Computed properties of Fe2Co3Pt (P4mm)

Fe2Co3Pt was modelled from Fe2Co3Ni (Cmm2; itself made from Fe by substitution) by replacing Ni by Pt.

r2SCAN: meta-GGA DFT (our DFT code), gave the structure
PBEsol: plane-wave DFT (our DFT code), relaxed for itself
PBEsol+SOC: plane-wave DFT (VASP), at the r2SCAN geometry
SevenNet-0: machine-learned potential, relaxed for itself

Computing times, on virtual CPUs of a shared Intel Xeon server
Method | k-points | One run
r2SCAN (our DFT code) | 15×15×3 | 3.8 min on 2 CPUs
PBEsol (our DFT code) | 15×15×3 | 4.8 min on 1 CPU
PBEsol+SOC (VASP) | 15×15×3 | not given
r2SCAN+rVV10 (our DFT code) | 15×15×3 | 2.5 min on 2 CPUs
HSE06 (our DFT code) | 12×12×3 | 3.1 min on 12 CPUs
SevenNet-0 | n/a | under 1 s on 1 CPU
PBEsol+DMFT (w2dynamics) | 16×16×6 | not given
One run is the wall time to compute the 6-atom cell from scratch, at fixed geometry with those k-points, plus any analysis of its bands, orbitals and charges, which differs between methods. DMFT's k-points and times are for primitive cells, which can have fewer atoms, and one run covers its bands and all the iterations of its loop.

The cell's proportions changed by 24% as it relaxed. r2SCAN tends to overstate a metal's moments. The density of states is a broadened average over interpolated bands, and can be 20% or more from the value at the Fermi level itself. Bulk Fe2Co3Pt was computed with parallel spins. At its relaxed geometry under PBEsol, the lower of two antiparallel starts ends within 15 meV per magnetic atom, so the true order is left open.

The crystal is tetragonal (P4mm). Its primitive cell in extended XYZ format, in Å:
6
Lattice="1.9858 -1.9858 0 1.9858 1.9858 0 0 0 9.2132" pbc="T T T"
Fe 1.986 0 1.368
Fe 0 0 2.92
Co 0 0 9.172
Co 0 0 6.427
Co 1.986 0 7.719
Pt 1.986 0 4.64

Property | r2SCAN | PBEsol | PBEsol+SOC | SevenNet-0
Formation energy (eV/atom) | −0.119 | 0.009 | n/a | 0.016
Spin moment per atom (μB) | 2.02 | 1.80 | 1.86 | n/a
Volume per atom (Å³) | 12.11 | 11.65 | n/a | 11.65
Bulk modulus (GPa) | n/a | 227 | n/a | 123
Density of states at E_F (states/eV per atom) | 0.81 | 0.90 | 1.10 | n/a
Shear modulus (GPa) | n/a | 91 | n/a | 79

It has no band gap in r2SCAN, and the states at the Fermi level are mainly Co d and Fe d. Dynamical mean-field theory (PBEsol+DMFT in w2dynamics; U = 7.3 eV and J = 0.88 eV on Co d; U = 6.6 eV and J = 0.82 eV on Fe d) describes the paramagnet at 600 K. Such results depend on U and J. The paramagnet is a bad metal, in which d electrons of Fe scatter too strongly to form quasiparticles, so it has no mass enhancement. It has unscreened d moments of up to 2.4 μB.

At 0 K, r2SCAN finds no imaginary vibration at the zone centre.